Zr4ZnCdS (P-1)

This crystal was modelled from Zr4Zn2O (C2/m) by replacing 50% of the Zn by Cd in an ordered pattern, then replacing O by S.

How was it computed?
r2SCAN: meta-GGA DFT (our DFT code), gave the structure
HSE06: hybrid DFT (our DFT code), relaxed for itself
PBEsol: plane-wave DFT (our DFT code), relaxed for itself
MACE-MPA-0: machine-learned potential, relaxed for itself

Computing times, on virtual CPUs of a shared AMD EPYC server
Method | k-points | One run
r2SCAN (our DFT code) | 5×5×4 | 2.9 min on 1 CPU
r2SCAN (VASP) | 5×5×4 | not given
PBEsol (our DFT code) | 5×5×4 | 93 s on 1 CPU
r2SCAN (our DFT code, second run) | 5×5×4 | 1.8 min on 1 CPU
HSE06 (our DFT code) | 5×5×4 | 1.7 min on 8 CPUs
MACE-MPA-0 | n/a | under 1 s on 1 CPU
One run is the wall time to compute the 14-atom cell from scratch, at fixed geometry with those k-points, plus any analysis of its bands, orbitals and charges, which differs between methods.

The formation energy's elemental references include the S8 molecule. HSE06 tends to make a metal's bands too wide and its moments too large, so a GGA is often nearer to measurement. The density of states is a broadened average over interpolated bands, and can be 20% or more from the value at the Fermi level itself.

Where are the atoms?
data_Zr4ZnCdS
_symmetry_space_group_name_H-M 'P-1'
_symmetry_Int_Tables_number 2
_cell_length_a 6.138
_cell_length_b 7.136
_cell_length_c 7.196
_cell_angle_alpha 104.38
_cell_angle_beta 107.01
_cell_angle_gamma 95.44
loop_
_atom_site_label
_atom_site_fract_x
_atom_site_fract_y
_atom_site_fract_z
S1 0.0131 0.0042 0.7556
Cd1 0.5732 0.3349 0.2425
Zn1 0.4307 0.6718 0.2905
Zr1 0.1427 0.3664 0.3658
Zr2 0.1663 0.3746 0.8966
Zr3 0.7296 0.0531 0.4546
Zr4 0.2649 0.9167 0.0548

What does the calculation predict?
Property | Method and value
Formation energy (eV/atom) | r2SCAN gives −0.625, HSE06 gives −0.605, PBEsol gives −0.596, MACE-MPA-0 gives −0.533
Volume per atom (Å³) | r2SCAN gives 20.52, HSE06 gives 20.49, PBEsol gives 19.86, MACE-MPA-0 gives 20.76
Bulk modulus (GPa) | MACE-MPA-0 gives 93
Density of states within 0.4 eV of E_F (states/eV per atom) | r2SCAN gives 0.82, HSE06 gives 0.62, PBEsol gives 0.90

It has no band gap in r2SCAN, and the states at the Fermi level are mainly Zr d. It has none in HSE06 either.

What is known of its stability?
At 0 K, MACE-MPA-0 finds no imaginary vibration in a supercell of 28 atoms.